Crystal record: MgCdZn2Se4 (Pmm2)

The starting structure is that of ZnSe (F-43m), with 1/4 of the Zn replaced by Cd and 1/4 of the Zn replaced by Mg in one ordered arrangement.

How was it computed?
We optimised the atoms and lattice with plane-wave r2SCAN in our DFT code, keeping the symmetry. We then ran the hybrid HSE06 (VASP) on the result.

Computing times, on virtual CPUs of a shared AMD EPYC server
Method | k-points | One run
r2SCAN (our DFT code) | 7×7×2 | 89 s on 1 CPU
TASK (GPAW) | 7×7×2 | not given
TASK (VASP) | 7×7×2 | not given
DD-PBE0 (our DFT code) | 4×4×1 | 48 s on 1 CPU
HSE06 (VASP) | 4×4×1 | not given
One run is the wall time to compute the 8-atom cell from scratch, at fixed geometry with those k-points, plus any analysis of its bands, orbitals and charges, which differs between methods. One run of DD-PBE0 (our DFT code) leaves out the run for its permittivity.

For the thermal conductivity, force constants were fitted to randomly displaced supercells, with k-meshes of their own, for the phonons' Boltzmann equation with three-phonon, four-phonon and isotope scattering. The crystal is perfect, ordered and at its 0 K volume, and conduction and scattering by electrons are left out. With r2SCAN or PBEsol, half of about 90 measured crystals came within a fifth and nine in ten within a factor of 2, not counting the softest and most anharmonic, for which no value is given. A random alloy can conduct several times less than an ordered one, and tens of times less if its masses differ widely. A learned potential lacks long-range dipole forces, and is typically 10 to 25% from DFT.

What does the calculation predict?
Method | Band gap (eV) | Formation energy (eV/atom) | Volume per atom (Å³) | Mean lattice thermal conductivity at 300 K (W/(m K))
r2SCAN | 1.82 | −0.967 | 25.04 | 7.13
HSE06 | 2.32 | n/a | n/a | n/a

In r2SCAN the gap is direct; the valence edge is mainly Se p; the conduction edge is mainly Zn s and Se s. LDA in the program GPAW disagrees on the band gap, giving 1.02 eV. Local-orbital LDA in the program CP2K disagrees on the band gap, giving 1.12 eV.

What is known of its stability?
At 0 K, r2SCAN finds no imaginary vibration at the zone centre.

Where are the atoms?
data_MgCdZn2Se4
_symmetry_space_group_name_H-M 'Pmm2'
_symmetry_Int_Tables_number 25
_cell_length_a 4.121
_cell_length_b 4.125
_cell_length_c 11.786
_cell_angle_alpha 90
_cell_angle_beta 90
_cell_angle_gamma 90
loop_
_atom_site_label
_atom_site_fract_x
_atom_site_fract_y
_atom_site_fract_z
Mg1 0.5 0.5 0.739
Zn1 0.5 0.5 0.2613
Zn2 0 0 0.4934
Se1 0 0.5 0.1459
Se2 0.5 0 0.3771
Se3 0 0.5 0.6096
Se4 0.5 0 0.867
Cd1 0 0 0.0067